Relaxed structures: Ga4Se3S

One point defect at a time was put into Ga4Se3S: Se-on-S antisite; Se-on-Ga antisite (site 4 of 4); Se vacancy (site 2 of 3). The perfect cell has 32 atoms. Its lattice was held, and the atoms relaxed.

Ga4Se3S (started in C2/m), relaxed in LDA (CP2K):
{"group": "P-1", "cell": {"a": 3.681, "b": 6.368, "c": 16.128, "alpha": 101.07, "beta": 96.55, "gamma": 90.0}, "sites": [["Ga", "2i", 0.0847, 0.4187, 0.1695], ["Ga", "2i", 0.1613, 0.4964, 0.3229], ["Ga", "2i", 0.3388, 0.0022, 0.6771], ["Ga", "2i", 0.4153, 0.0725, 0.8303], ["S", "2i", 0.4479, 0.7758, 0.8956], ["Se", "2i", 0.0471, 0.7204, 0.0945], ["Se", "2i", 0.1988, 0.8669, 0.398], ["Se", "2i", 0.3008, 0.6322, 0.6013]]}

A neutral Se-on-S antisite in Ga4Se3S (C2/m), 32-atom cell, relaxed in r2SCAN+D3(BJ) (our DFT code):
32
Lattice="-1.2293 -3.7115 6.3032 1.2293 -3.7115 -6.3032 16.3023 1.8557 -0.0085" pbc="T T T"
Se 15.579 -1.855 -4.546
Se 7.25 -1.856 -4.004
Ga 3.506 -3.712 -3.676
Ga 5.889 -3.712 -3.188
Ga 11.635 -1.85 -3.132
Ga 14.017 -1.829 -2.654
Se 10.285 -3.711 -2.308
Se 1.951 -3.708 -1.766
Se 14.95 -3.712 -1.389
S 14.814 0 -1.42
Se 6.624 -3.711 -0.859
Se 6.623 0 -0.859
Ga 2.885 -5.567 -0.467
Ga 2.887 -1.856 -0.463
Ga 5.272 -5.567 -0.026
Ga 11.017 -3.712 0.022
Ga 5.274 -1.856 -0.023
Ga 11.021 0 0.015
Ga 13.396 -3.712 0.49
Ga 13.411 0 0.457
Se 9.663 -5.57 0.845
Se 9.663 -1.853 0.845
S 1.483 -5.567 1.409
S 1.479 -1.856 1.409
Se 14.35 -1.857 1.757
Se 6.024 -1.856 2.301
Ga 2.277 -3.711 2.627
Ga 4.66 -3.711 3.115
Ga 10.406 -1.862 3.172
Ga 12.787 -1.883 3.649
Se 9.039 -3.712 3.994
Se 0.722 -3.715 4.537

A neutral Se-on-S antisite in Ga4Se3S (C2/m), 32-atom cell, relaxed in rVV10 (our DFT code):
32
Lattice="-1.2552 -3.7978 6.4488 1.2552 -3.7978 -6.4488 16.2952 1.8989 -0.0772" pbc="T T T"
Se 15.646 -1.897 -4.708
Se 7.313 -1.899 -4.113
Ga 3.495 -3.799 -3.773
Ga 5.923 -3.799 -3.277
Ga 11.62 -1.892 -3.258
Ga 14.047 -1.87 -2.772
Se 10.241 -3.798 -2.414
Se 1.904 -3.794 -1.818
Se 14.999 -3.798 -1.476
S 14.854 0 -1.512
Se 6.673 -3.798 -0.894
Se 6.672 0 -0.895
Ga 2.859 -5.696 -0.49
Ga 2.86 -1.899 -0.484
Ga 5.292 -5.697 -0.042
Ga 10.988 -3.798 -0.03
Ga 5.293 -1.899 -0.038
Ga 10.995 0 -0.039
Ga 13.413 -3.798 0.447
Ga 13.431 0 0.412
Se 9.605 -5.7 0.811
Se 9.605 -1.895 0.811
S 1.436 -5.697 1.43
S 1.429 -1.899 1.43
Se 14.39 -1.901 1.74
Se 6.061 -1.899 2.339
Ga 2.24 -3.797 2.675
Ga 4.667 -3.797 3.172
Ga 10.365 -1.905 3.191
Ga 12.792 -1.927 3.677
Se 8.968 -3.798 4.034
Se 0.649 -3.802 4.631

A neutral Se-on-S antisite in Ga4Se3S (C2/m), 32-atom cell, relaxed in r2SCAN+rVV10 (our DFT code):
32
Lattice="-1.2301 -3.7121 6.304 1.2301 -3.7121 -6.304 16.3041 1.856 -0.0104" pbc="T T T"
Se 15.584 -1.855 -4.547
Se 7.255 -1.856 -4.004
Ga 3.507 -3.713 -3.677
Ga 5.891 -3.713 -3.188
Ga 11.636 -1.85 -3.134
Ga 14.019 -1.829 -2.655
Se 10.282 -3.712 -2.311
Se 1.948 -3.709 -1.768
Se 14.955 -3.712 -1.389
S 14.82 0 -1.421
Se 6.629 -3.712 -0.859
Se 6.628 0 -0.859
Ga 2.885 -5.568 -0.468
Ga 2.887 -1.856 -0.463
Ga 5.274 -5.568 -0.026
Ga 11.015 -3.712 0.02
Ga 5.276 -1.856 -0.023
Ga 11.021 0 0.013
Ga 13.396 -3.712 0.488
Ga 13.412 0 0.456
Se 9.659 -5.571 0.843
Se 9.66 -1.853 0.843
S 1.48 -5.568 1.408
S 1.475 -1.856 1.407
Se 14.354 -1.857 1.757
Se 6.028 -1.856 2.302
Ga 2.277 -3.711 2.627
Ga 4.661 -3.711 3.115
Ga 10.405 -1.862 3.17
Ga 12.789 -1.883 3.649
Se 9.035 -3.712 3.992
Se 0.719 -3.715 4.537

A neutral Se-on-S antisite in Ga4Se3S (C2/m), 32-atom cell, relaxed in LDA (CP2K):
32
Lattice="-1.2178 -3.6808 6.2506 1.2178 -3.6808 -6.2506 16.0229 1.8404 -0.0332" pbc="T T T"
Se 15.369 -1.839 -4.525
Se 7.167 -1.84 -3.973
Ga 3.434 -3.682 -3.651
Ga 5.795 -3.682 -3.168
Ga 11.438 -1.834 -3.124
Ga 13.799 -1.813 -2.651
Se 10.077 -3.681 -2.312
Se 1.87 -3.677 -1.76
Se 14.744 -3.681 -1.392
S 14.61 0 -1.425
Se 6.547 -3.68 -0.854
Se 6.546 0.001 -0.854
Ga 2.819 -5.52 -0.468
Ga 2.82 -1.84 -0.462
Ga 5.185 -5.52 -0.032
Ga 10.82 -3.681 0.003
Ga 5.187 -1.84 -0.028
Ga 10.831 -0.001 -0.005
Ga 13.2 0 0.433
Ga 13.178 -3.681 0.466
Se 9.46 -5.525 0.815
Se 9.459 -1.837 0.815
S 1.411 -5.521 1.389
S 1.404 -1.84 1.389
Se 14.151 -1.842 1.726
Se 5.953 -1.84 2.28
Ga 2.217 -3.68 2.599
Ga 4.578 -3.68 3.083
Ga 10.22 -1.848 3.126
Ga 12.581 -1.869 3.599
Se 8.842 -3.681 3.938
Se 0.653 -3.684 4.49

A neutral Se-on-Ga antisite (site 4 of 4) in Ga4Se3S (C2/m), 32-atom cell, spin-polarized, relaxed in r2SCAN+D3(BJ) (our DFT code):
32
Lattice="-1.2293 -3.7115 6.3032 1.2293 -3.7115 -6.3032 16.3023 1.8557 -0.0085" pbc="T T T"
Se 15.573 -1.868 -4.511
Se 7.202 -1.883 -3.971
Ga 3.503 -3.728 -3.726
Ga 5.874 -3.785 -3.228
Ga 11.621 -1.868 -3.102
Ga 14.001 -1.854 -2.614
Se 10.261 -3.727 -2.287
Se 2.188 -3.58 -1.622
S 14.753 -3.712 -1.381
S 14.807 -0.003 -1.397
Se 6.704 -3.966 -0.912
Se 3.374 -1.658 -0.8
Se 6.695 -0.095 -0.848
Ga 2.86 -5.637 -0.418
Ga 5.252 -5.735 0.008
Ga 10.986 -3.747 0.046
Ga 5.588 -2.075 -0.008
Ga 11.013 -0.013 0.041
Ga 13.365 -3.741 0.492
Ga 13.405 -0.003 0.479
Se 9.635 -5.6 0.879
Se 9.658 -1.873 0.872
S 1.413 -1.768 1.38
S 1.489 -5.521 1.472
Se 14.311 -1.881 1.761
Se 6.043 -1.959 2.338
Ga 2.158 -3.566 2.668
Ga 4.553 -3.756 3.158
Ga 10.394 -1.874 3.203
Ga 12.776 -1.865 3.688
Se 9.028 -3.727 4.021
Se 0.355 -3.008 4.185

A neutral Se-on-Ga antisite (site 4 of 4) in Ga4Se3S (C2/m), 32-atom cell, spin-polarized, relaxed in rVV10 (our DFT code):
32
Lattice="-1.2552 -3.7978 6.4488 1.2552 -3.7978 -6.4488 16.2952 1.8989 -0.0772" pbc="T T T"
Se 15.648 -1.904 -4.666
Se 7.273 -1.934 -4.076
Ga 3.479 -3.829 -3.833
Ga 5.898 -3.875 -3.329
Ga 11.614 -1.905 -3.22
Ga 14.04 -1.889 -2.723
Se 10.223 -3.807 -2.387
Se 2.132 -3.69 -1.684
S 14.794 -3.792 -1.462
S 14.862 0.005 -1.48
Se 6.748 -4.046 -0.957
Se 3.316 -1.696 -0.853
Se 6.737 -0.098 -0.895
Ga 2.847 -5.772 -0.424
Ga 5.284 -5.862 -0.003
Ga 10.962 -3.829 -0.001
Ga 5.581 -2.118 -0.04
Ga 10.998 -0.006 -0.005
Ga 13.437 0.004 0.439
Ga 13.384 -3.824 0.453
Se 9.61 -1.908 0.846
Se 9.585 -5.727 0.855
S 1.345 -1.822 1.409
S 1.427 -5.661 1.486
Se 14.352 -1.922 1.748
Se 6.071 -2.005 2.36
Ga 2.118 -3.663 2.701
Ga 4.557 -3.851 3.2
Ga 10.357 -1.912 3.23
Ga 12.783 -1.904 3.724
Se 8.965 -3.808 4.068
Se 0.298 -3.099 4.286

A neutral Se-on-Ga antisite (site 4 of 4) in Ga4Se3S (C2/m), 32-atom cell, spin-polarized, relaxed in r2SCAN+rVV10 (our DFT code):
32
Lattice="-1.2301 -3.7121 6.304 1.2301 -3.7121 -6.304 16.3041 1.856 -0.0104" pbc="T T T"
Se 15.578 -1.87 -4.51
Se 7.206 -1.883 -3.972
Ga 3.502 -3.727 -3.726
Ga 5.876 -3.787 -3.232
Ga 11.621 -1.869 -3.104
Ga 14.003 -1.856 -2.614
Se 10.258 -3.729 -2.289
Se 2.187 -3.572 -1.621
S 14.758 -3.713 -1.38
S 14.811 -0.004 -1.396
Se 6.71 -3.967 -0.915
Se 6.701 -0.094 -0.85
Se 3.379 -1.653 -0.799
Ga 2.862 -5.635 -0.421
Ga 5.254 -5.736 0.006
Ga 10.985 -3.75 0.044
Ga 5.593 -2.076 -0.011
Ga 11.013 -0.014 0.04
Ga 13.365 -3.744 0.492
Ga 13.406 -0.004 0.479
Se 9.631 -5.602 0.878
Se 9.655 -1.875 0.871
S 1.404 -1.767 1.382
S 1.486 -5.521 1.469
Se 14.313 -1.883 1.76
Se 6.049 -1.959 2.337
Ga 2.158 -3.565 2.666
Ga 4.554 -3.756 3.157
Ga 10.394 -1.876 3.202
Ga 12.777 -1.866 3.688
Se 9.026 -3.729 4.019
Se 0.351 -3.008 4.183

A neutral Se-on-Ga antisite (site 4 of 4) in Ga4Se3S (C2/m), 32-atom cell, spin-polarized, relaxed in LDA (CP2K):
32
Lattice="-1.2178 -3.6808 6.2506 1.2178 -3.6808 -6.2506 16.0229 1.8404 -0.0332" pbc="T T T"
Se 15.372 -1.864 -4.476
Se 7.133 -1.853 -3.924
Ga 3.434 -3.712 -3.719
Ga 5.779 -3.74 -3.215
Ga 11.43 -1.862 -3.082
Ga 13.791 -1.849 -2.599
Se 10.058 -3.705 -2.276
Se 2.1 -3.649 -1.652
S 14.548 -3.693 -1.367
S 14.609 -0.014 -1.387
Se 6.598 -3.9 -0.909
Se 3.222 -1.59 -0.888
Se 6.626 -0.085 -0.855
Ga 2.828 -5.613 -0.363
Ga 5.416 -2.018 -0.052
Ga 5.199 -5.683 0.016
Ga 10.793 -3.724 0.043
Ga 10.828 -0.022 0.036
Ga 13.151 -3.723 0.487
Ga 13.2 -0.013 0.469
Se 9.435 -5.564 0.863
Se 9.458 -1.862 0.857
S 1.397 -1.763 1.286
S 1.402 -5.475 1.465
Se 14.119 -1.876 1.747
Se 5.946 -1.93 2.283
Ga 2.102 -3.528 2.628
Ga 4.473 -3.714 3.123
Ga 10.212 -1.867 3.171
Ga 12.572 -1.861 3.653
Se 8.839 -3.705 3.978
Se 0.296 -2.882 4.126

A neutral Se vacancy (site 2 of 3) in Ga4Se3S (C2/m), 32-atom cell, relaxed in r2SCAN+D3(BJ) (our DFT code):
31
Lattice="-1.2293 -3.7115 6.3032 1.2293 -3.7115 -6.3032 16.3023 1.8557 -0.0085" pbc="T T T"
Se 15.627 -1.856 -4.498
Ga 3.699 -3.711 -4.098
Se 7.237 -1.819 -4.032
Ga 5.971 -3.711 -3.194
Ga 11.671 -1.855 -3.093
Ga 14.054 -1.856 -2.602
Se 10.316 -3.715 -2.276
S 14.864 -3.705 -1.383
S 14.865 -0.007 -1.382
Se 6.621 -3.711 -0.879
Se 6.502 0 -0.848
Ga 2.765 -5.175 -0.555
Ga 2.764 -2.247 -0.555
Ga 5.167 -5.528 -0.049
Ga 11.068 -3.716 0.049
Ga 5.167 -1.894 -0.049
Ga 11.07 0.003 0.052
Ga 13.46 -3.714 0.494
Ga 13.461 0.002 0.496
Se 9.708 -5.568 0.88
Se 9.721 -1.856 0.884
S 1.417 -5.542 1.402
S 1.417 -1.88 1.403
Se 14.393 -1.857 1.792
Se 6.008 -1.892 2.271
Ga 2.208 -3.711 2.702
Ga 4.604 -3.711 3.112
Ga 10.457 -1.857 3.215
Ga 12.844 -1.857 3.706
Se 9.085 -3.709 4.032
Se 0.749 -3.711 4.627

A neutral Se vacancy (site 2 of 3) in Ga4Se3S (C2/m), 32-atom cell, relaxed in rVV10 (our DFT code):
31
Lattice="-1.2552 -3.7978 6.4488 1.2552 -3.7978 -6.4488 16.2952 1.8989 -0.0772" pbc="T T T"
Se 15.698 -1.896 -4.662
Ga 3.686 -3.799 -4.15
Se 7.29 -1.862 -4.139
Ga 6.026 -3.8 -3.256
Ga 11.655 -1.896 -3.221
Ga 14.086 -1.897 -2.723
Se 10.271 -3.8 -2.385
S 14.907 -3.788 -1.475
S 14.909 -0.007 -1.474
Se 6.686 -3.799 -0.896
Se 6.562 -0.002 -0.879
Ga 2.713 -5.314 -0.607
Ga 2.713 -2.284 -0.607
Ga 5.178 -5.663 -0.071
Ga 5.178 -1.936 -0.071
Ga 11.041 -3.801 -0.006
Ga 11.044 0.007 -0.004
Ga 13.481 -3.799 0.446
Ga 13.483 0.005 0.447
Se 9.649 -5.696 0.845
Se 9.664 -1.896 0.849
S 1.377 -5.682 1.432
S 1.377 -1.917 1.432
Se 14.434 -1.898 1.769
Se 6.035 -1.94 2.309
Ga 2.162 -3.8 2.753
Ga 4.603 -3.8 3.181
Ga 10.417 -1.899 3.233
Ga 12.852 -1.898 3.732
Se 9.013 -3.792 4.07
Se 0.648 -3.8 4.705

A neutral Se vacancy (site 2 of 3) in Ga4Se3S (C2/m), 32-atom cell, relaxed in r2SCAN+rVV10 (our DFT code):
31
Lattice="-1.2301 -3.7121 6.304 1.2301 -3.7121 -6.304 16.3041 1.856 -0.0104" pbc="T T T"
Se 15.633 -1.856 -4.497
Ga 3.696 -3.712 -4.098
Se 7.241 -1.819 -4.033
Ga 5.971 -3.712 -3.195
Ga 11.672 -1.855 -3.093
Ga 14.056 -1.856 -2.602
Se 10.314 -3.716 -2.277
S 14.87 -3.706 -1.381
S 14.871 -0.007 -1.38
Se 6.624 -3.711 -0.879
Se 6.507 0 -0.85
Ga 2.765 -5.181 -0.56
Ga 2.765 -2.243 -0.56
Ga 5.169 -5.53 -0.05
Ga 11.069 -3.716 0.05
Ga 5.168 -1.893 -0.05
Ga 11.071 0.003 0.052
Ga 13.462 -3.715 0.495
Ga 13.464 0.002 0.497
Se 9.705 -5.569 0.88
Se 9.718 -1.856 0.884
S 1.413 -5.543 1.398
S 1.413 -1.881 1.398
Se 14.398 -1.857 1.793
Se 6.011 -1.892 2.271
Ga 2.207 -3.712 2.697
Ga 4.604 -3.711 3.11
Ga 10.457 -1.858 3.215
Ga 12.846 -1.857 3.707
Se 9.082 -3.709 4.032
Se 0.744 -3.712 4.622

A neutral Se vacancy (site 2 of 3) in Ga4Se3S (C2/m), 32-atom cell, relaxed in LDA (CP2K):
31
Lattice="-1.2178 -3.6808 6.2506 1.2178 -3.6808 -6.2506 16.0229 1.8404 -0.0332" pbc="T T T"
Se 15.416 -1.839 -4.475
Ga 3.616 -3.683 -4.065
Se 7.152 -1.803 -4
Ga 5.871 -3.682 -3.177
Ga 11.473 -1.838 -3.08
Ga 13.836 -1.839 -2.596
Se 10.108 -3.684 -2.275
S 14.66 -3.673 -1.384
S 14.66 -0.006 -1.383
Se 6.532 -3.681 -0.871
Se 6.421 -0.001 -0.848
Ga 2.699 -5.16 -0.564
Ga 2.697 -2.209 -0.566
Ga 5.079 -5.486 -0.05
Ga 10.876 -3.682 0.036
Ga 5.077 -1.875 -0.05
Ga 10.88 0.005 0.038
Ga 13.248 -3.681 0.473
Ga 13.251 0.002 0.475
Se 9.507 -5.52 0.855
Se 9.519 -1.838 0.86
S 1.337 -5.497 1.368
S 1.336 -1.867 1.367
Se 14.199 -1.841 1.764
Se 5.935 -1.88 2.25
Ga 2.14 -3.681 2.652
Ga 4.515 -3.681 3.074
Ga 10.273 -1.84 3.175
Ga 12.64 -1.84 3.659
Se 8.89 -3.675 3.981
Se 0.674 -3.681 4.572
